Au2AlPbO4 (P-3m1)

This crystal was modelled from AuPbO2 (P63/mmc) by making a 1 + 1 superlattice of Pb and Al (0001) planes (on the ordered crystal's own axes).

Method
The geometry is from PBE (Quantum ESPRESSO, 80 Ry cutoff) under symmetry constraints. Values from the machine-learned potential SevenNet-0 follow a separate relaxation.

Computing times, on virtual CPUs of a shared server
Method | k-points | One run
PBE (Quantum ESPRESSO) | 11×11×3 | 2.2 min on 6 CPUs
TPSS (VASP) | 11×11×3 | not given
SevenNet-0 | n/a | under 1 s on 1 CPU
One run is the wall time to compute the 8-atom cell from scratch, at fixed geometry with those k-points, plus any analysis of its bands, orbitals and charges, which differs between methods.

The cell's proportions changed by 24% as it relaxed. The density of states is a broadened average over interpolated bands, and can be 20% or more from the value at the Fermi level itself.

Structure
The crystal is trigonal (P-3m1). Its primitive cell in POSCAR format:
Au2AlPbO4
1.0
3.1719 0 0
-1.586 2.747 0
0 0 12.9622
O Au Al Pb
4 2 1 1
Direct
0.3333 0.6667 0.1122
0.6667 0.3333 0.5682
0.6667 0.3333 0.8878
0.3333 0.6667 0.4318
0.3333 0.6667 0.2691
0.6667 0.3333 0.7309
0 0 0.5
0 0 0

Stability
At 0 K, SevenNet-0 finds no imaginary vibration in a supercell of 32 atoms.

Properties
Property | Method and value
Formation energy (eV/atom) | PBE gives −1.013, SevenNet-0 gives −1.107
Volume per atom (Å³) | PBE gives 14.12, SevenNet-0 gives 14.26
Bulk modulus (GPa) | SevenNet-0 gives 138
Density of states within 0.4 eV of E_F (states/eV per atom) | PBE gives 0.23

It has no band gap in PBE.